Orthorhombic LaLuCr2CSi2 from first principles

LaLuCr2CSi2 was derived from La2Cr2CSi2 (I4/mmm) by replacing 50% of the La by Lu in an ordered pattern.

Method
Structure relaxed by r2SCAN in our DFT code. Relaxed separately: the hybrid HSE06 (our DFT code), PBEsol (our DFT code) and the machine-learned potential PET-OMat-S.

Computing times, on virtual CPUs of a shared AMD EPYC server
Method | k-points | One run
r2SCAN (our DFT code) | 6×6×6 | 2.1 min on 1 CPU
r2SCAN (VASP) | 6×6×6 | not given
PBEsol (our DFT code) | 6×6×6 | 82 s on 1 CPU
OFR2 (VASP) | 6×6×6 | not given
r2SCAN+rVV10 (our DFT code) | 6×6×6 | 47 s on 2 CPUs
HSE06 (our DFT code) | 6×6×6 | 80 s on 8 CPUs
PET-OMat-S | n/a | under 1 s on 1 CPU
One run is the wall time to compute the 14-atom cell from scratch, at fixed geometry with those k-points, plus any analysis of its bands, orbitals and charges, which differs between methods.

The properties listed below are for a state with no moment on Cr. The formation energy's elemental references include diamond-cubic C. HSE06 tends to make a metal's bands too wide and its moments too large, so a GGA is often nearer to measurement. The density of states is a broadened average over interpolated bands, and can be 20% or more from the value at the Fermi level itself.

Properties
Formation energy (eV/atom): r2SCAN gives −0.415, HSE06 gives −0.217, PBEsol gives −0.503, PET-OMat-S gives −0.483
Volume per atom (Å³): r2SCAN gives 16.95, HSE06 gives 16.83, PBEsol gives 16.36, PET-OMat-S gives 17.64
Bulk modulus (GPa): PET-OMat-S gives 73
Density of states within 0.4 eV of E_F (states/eV per atom): r2SCAN gives 0.68, HSE06 gives 0.37, PBEsol gives 0.82

It has no band gap in r2SCAN. It has none in HSE06 either.

Stability
At 0 K, PET-OMat-S finds no imaginary vibration in a supercell of 56 atoms. Its r2SCAN energy of mixing from La2Cr2CSi2 and Lu2Cr2CSi2 in the I4/mmm structure is +30 meV/atom.

Structure
{"space_group": "Cmcm (No. 63)", "abc_angstrom": [5.588, 15.189, 5.591], "angles": [90, 90, 90], "sites": [["C", "4c", 0, 0.7477, 0.25], ["Si", "4c", 0, 0.1512, 0.25], ["Si", "4c", 0, 0.3505, 0.25], ["Cr", "8d", 0.25, 0.25, 0], ["Lu", "4c", 0, 0.0985, 0.75], ["La", "4c", 0, 0.5769, 0.25]]}